Relaxed structures: SrPdAuSn2

Films of SrPdAuSn2 with (100) faces were cut to different thicknesses. Each has the bulk's composition, and bare surfaces. Indices refer to the conventional cell of the ordered crystal (P4/nmm). The in-plane lattice was held at the bulk's, and all atoms relaxed.

SrPdAuSn2 (P4/nmm), relaxed in PBEsol:
{"group": "P4/nmm", "origin": 2, "cell": {"a": 4.638, "c": 10.898}, "sites": [["Au", "2a", 0.25, 0.75, 0], ["Pd", "2c", 0.25, 0.25, 0.3764], ["Sn", "2b", 0.25, 0.75, 0.5], ["Sn", "2c", 0.25, 0.25, 0.1369], ["Sr", "2c", 0.25, 0.25, 0.7544]]}

The (100) surface of SrPdAuSn2 (P4/nmm), 4.7 Å film, relaxed in r2SCAN:
10
Lattice="4.687 0 0 0 10.9391 0 0 0 15.326" pbc="T T F"
Sn 0 1.236 6.216
Sr 0 8.568 6.459
Au 2.344 10.849 6.516
Sn 2.344 5.006 6.665
Pd 0 3.695 7.19
Pd 2.344 7.244 8.136
Sn 0 5.934 8.661
Au 0 0.09 8.81
Sr 2.344 2.371 8.867
Sn 2.344 9.704 9.11

The (100) surface of SrPdAuSn2 (P4/nmm), 4.7 Å film, relaxed in PBEsol:
10
Lattice="4.6383 0 0 0 10.8977 0 0 0 15.326" pbc="T T F"
Sn 0 1.277 6.207
Sr 0 8.611 6.382
Au 2.319 10.811 6.59
Sn 2.319 4.884 6.756
Pd 0 3.646 7.331
Pd 2.319 7.251 7.995
Sn 0 6.014 8.57
Au 0 0.087 8.736
Sr 2.319 2.287 8.944
Sn 2.319 9.621 9.119

The (100) surface of SrPdAuSn2 (P4/nmm), 7.0 Å film, relaxed in r2SCAN:
15
Lattice="4.687 0 0 0 10.9391 0 0 0 17.652" pbc="T T F"
Sn 0 1.354 6.247
Au 2.344 0.003 6.47
Sn 2.344 5.366 6.519
Sr 0 8.35 6.561
Pd 0 4.012 6.748
Au 0 0.167 8.826
Sr 2.344 2.631 8.826
Sn 0 5.638 8.826
Pd 2.344 6.941 8.826
Sn 2.344 9.568 8.826
Pd 0 4.012 10.904
Sn 2.344 5.366 11.133
Sr 0 8.35 11.091
Au 2.344 0.003 11.182
Sn 0 1.354 11.405

The (100) surface of SrPdAuSn2 (P4/nmm), 7.0 Å film, relaxed in PBEsol:
15
Lattice="4.6383 0 0 0 10.8977 0 0 0 17.652" pbc="T T F"
Sn 0 1.369 6.256
Au 2.319 0.014 6.505
Sn 2.319 5.336 6.532
Sr 0 8.322 6.615
Pd 0 3.99 6.757
Au 0 0.157 8.826
Sr 2.319 2.614 8.826
Sn 0 5.609 8.826
Pd 2.319 6.911 8.826
Sn 2.319 9.523 8.826
Pd 0 3.99 10.895
Sr 0 8.322 11.037
Au 2.319 0.014 11.147
Sn 2.319 5.336 11.12
Sn 0 1.369 11.396

The (100) surface of SrPdAuSn2 (P4/nmm), 9.3 Å film, relaxed in r2SCAN:
20
Lattice="4.687 0 0 0 10.9391 0 0 0 19.9779" pbc="T T F"
Sn 0 1.415 6.1
Sn 2.344 5.42 6.396
Pd 0 4.067 6.561
Au 2.344 0.095 6.684
Sr 0 8.238 6.714
Au 0 0.05 8.552
Sr 2.344 2.679 8.7
Sn 0 5.437 8.816
Pd 2.344 6.827 8.799
Sn 2.344 9.483 9.028
Sn 0 1.456 10.95
Pd 0 4.112 11.178
Sn 2.344 5.502 11.162
Sr 0 8.26 11.278
Au 2.344 10.889 11.425
Sr 2.344 2.701 13.264
Au 0 10.845 13.294
Pd 2.344 6.872 13.417
Sn 0 5.519 13.582
Sn 2.344 9.524 13.878

The (100) surface of SrPdAuSn2 (P4/nmm), 9.3 Å film, relaxed in PBEsol:
20
Lattice="4.6383 0 0 0 10.8977 0 0 0 19.9779" pbc="T T F"
Sn 0 1.451 6.098
Sn 2.319 5.385 6.431
Pd 0 4.061 6.613
Au 2.319 0.127 6.715
Sr 0 8.211 6.779
Au 0 0.066 8.535
Sr 2.319 2.67 8.722
Pd 2.319 6.832 8.787
Sn 0 5.429 8.856
Sn 2.319 9.473 9.045
Sn 0 1.425 10.933
Sn 2.319 5.469 11.121
Pd 0 4.066 11.191
Sr 0 8.228 11.256
Au 2.319 10.832 11.443
Sr 2.319 2.687 13.199
Au 0 10.77 13.263
Pd 2.319 6.837 13.365
Sn 0 5.513 13.547
Sn 2.319 9.447 13.88
